Crystal record: Sb4Te5Se (Pm)

This crystal was derived from Sb2Te3 (R-3m) by replacing 16.7% of the Te by Se in an ordered pattern.

Quantum ESPRESSO relaxed the cell in PBE+D3(BJ), with GBRV 1.5 ultrasoft PBE pseudopotentials, cutoffs of 40 Ry for the orbitals and 320 Ry for the density, and Gaussian smearing of 0.02 eV. A copy was also relaxed with the machine-learned potential PET-OMAD-S+D3(BJ).

Computing times, on virtual CPUs of a shared server
Method | k-points | One run
PBE+D3(BJ) (Quantum ESPRESSO) | 6×3×3 | 2.4 min on 6 CPUs
r2SCAN+D3(BJ) (VASP) | 6×3×3 | not given
PET-OMAD-S+D3(BJ) | n/a | under 1 s on 1 CPU
One run is the wall time to compute the 10-atom cell from scratch, at fixed geometry with those k-points, plus any analysis of its bands, orbitals and charges, which differs between methods.

Property | PBE+D3(BJ) | PET-OMAD-S+D3(BJ)
Formation energy (eV/atom) | −0.138 | −0.135
Bulk modulus (GPa) | n/a | 48
Shear modulus (GPa) | n/a | 21

At 0 K, PBE+D3(BJ) in the program VASP finds no imaginary vibration at the zone centre.

data_Sb4Te5Se
_symmetry_space_group_name_H-M 'Pm'
_symmetry_Int_Tables_number 6
_cell_length_a 7.335
_cell_length_b 4.236
_cell_length_c 10.137
_cell_angle_alpha 90
_cell_angle_beta 103.86
_cell_angle_gamma 90
loop_
_atom_site_label
_atom_site_fract_x
_atom_site_fract_y
_atom_site_fract_z
Sb1 0.4001 0.5 0.1961
Sb2 0.8984 0 0.2021
Sb3 0.0908 0 0.7968
Sb4 0.6057 0.5 0.7959
Se1 0.7175 0 0.6438
Te1 0.2078 0.5 0.6236
Te2 0.7862 0.5 0.3774
Te3 0.2957 0 0.3731
Te4 0.9987 0.5 0.0002
Te5 0.4991 0 0.9912